Relaxed structures: NiPt

In NiPt, one Pt atom in 16 was replaced by V, Ru or W. All runs used one cell of 32 atoms, in which the atoms and the lattice relaxed.

V substituting for Pt in NiPt (P4/mmm), 1 in 16, spin-polarized, relaxed in r2SCAN (doubtful):
{"group": "I4/mmm", "cell": {"a": 7.633, "c": 14.31}, "sites": [["Ni", "16n", 0, 0.2464, 0.3755], ["Ni", "16n", 0, 0.2497, 0.1243], ["Pt", "2a", 0, 0, 0], ["Pt", "4c", 0, 0.5, 0], ["Pt", "4d", 0, 0.5, 0.25], ["Pt", "4e", 0, 0, 0.2498], ["Pt", "8f", 0.25, 0.25, 0.25], ["Pt", "8h", 0.2441, 0.2441, 0.5], ["V", "2b", 0, 0, 0.5]]}

V substituting for Pt in NiPt (P4/mmm), 1 in 16, spin-polarized, relaxed in PBEsol:
{"group": "I4/mmm", "cell": {"a": 7.558, "c": 14.242}, "sites": [["Ni", "16n", 0, 0.2431, 0.3757], ["Ni", "16n", 0, 0.2506, 0.1236], ["Pt", "2a", 0, 0, 0], ["Pt", "4c", 0, 0.5, 0], ["Pt", "4d", 0, 0.5, 0.25], ["Pt", "4e", 0, 0, 0.2478], ["Pt", "8f", 0.25, 0.25, 0.25], ["Pt", "8h", 0.2435, 0.2435, 0.5], ["V", "2b", 0, 0, 0.5]]}

Ru substituting for Pt in NiPt (P4/mmm), 1 in 16, spin-polarized, relaxed in r2SCAN:
{"group": "I4/mmm", "cell": {"a": 7.657, "c": 14.321}, "sites": [["Ni", "16n", 0, 0.2479, 0.376], ["Ni", "16n", 0, 0.2495, 0.1249], ["Pt", "2a", 0, 0, 0], ["Pt", "4c", 0, 0.5, 0], ["Pt", "4d", 0, 0.5, 0.25], ["Pt", "4e", 0, 0, 0.25], ["Pt", "8f", 0.25, 0.25, 0.25], ["Pt", "8h", 0.2484, 0.2484, 0.5], ["Ru", "2b", 0, 0, 0.5]]}

Ru substituting for Pt in NiPt (P4/mmm), 1 in 16, spin-polarized, relaxed in PBEsol:
{"group": "I4/mmm", "cell": {"a": 7.575, "c": 14.22}, "sites": [["Ni", "16n", 0, 0.2456, 0.3757], ["Ni", "16n", 0, 0.25, 0.1241], ["Pt", "2a", 0, 0, 0], ["Pt", "4c", 0, 0.5, 0], ["Pt", "4d", 0, 0.5, 0.25], ["Pt", "4e", 0, 0, 0.2488], ["Pt", "8f", 0.25, 0.25, 0.25], ["Pt", "8h", 0.247, 0.247, 0.5], ["Ru", "2b", 0, 0, 0.5]]}

W substituting for Pt in NiPt (P4/mmm), 1 in 16, spin-polarized, relaxed in r2SCAN:
{"group": "I4/mmm", "cell": {"a": 7.645, "c": 14.306}, "sites": [["Ni", "16n", 0, 0.2448, 0.3753], ["Ni", "16n", 0, 0.2499, 0.1244], ["Pt", "2a", 0, 0, 0], ["Pt", "4c", 0, 0.5, 0], ["Pt", "4d", 0, 0.5, 0.25], ["Pt", "4e", 0, 0, 0.2485], ["Pt", "8f", 0.25, 0.25, 0.25], ["Pt", "8h", 0.2456, 0.2456, 0.5], ["W", "2b", 0, 0, 0.5]]}

W substituting for Pt in NiPt (P4/mmm), 1 in 16, spin-polarized, relaxed in PBEsol:
{"group": "I4/mmm", "cell": {"a": 7.584, "c": 14.219}, "sites": [["Ni", "16n", 0, 0.2437, 0.3753], ["Ni", "16n", 0, 0.2504, 0.1237], ["Pt", "2a", 0, 0, 0], ["Pt", "4c", 0, 0.5, 0], ["Pt", "4d", 0, 0.5, 0.25], ["Pt", "4e", 0, 0, 0.2473], ["Pt", "8f", 0.25, 0.25, 0.25], ["Pt", "8h", 0.2458, 0.2458, 0.5], ["W", "2b", 0, 0, 0.5]]}
